Relaxed structures: ZnGeP2

In ZnGeP2, every Ge atom was replaced by Si or Sn. Each began in the structure of ZnGeP2, and the atoms and the lattice relaxed within its symmetry.

ZnSnP2 (I-42d), relaxed in PBE:
{"group": "I-42d", "cell": {"a": 5.702, "c": 11.435}, "sites": [["P", "8d", 0.2278, 0.25, 0.125], ["Sn", "4b", 0, 0, 0.5], ["Zn", "4a", 0, 0, 0]]}

ZnSiP2 (I-42d), held on the lattice of ZnGeP2, relaxed in PBE:
{"group": "I-42d", "cell": {"a": 5.5, "c": 10.844}, "sites": [["P", "8d", 0.2311, 0.25, 0.625], ["Si", "4b", 0, 0, 0.5], ["Zn", "4a", 0, 0, 0]]}
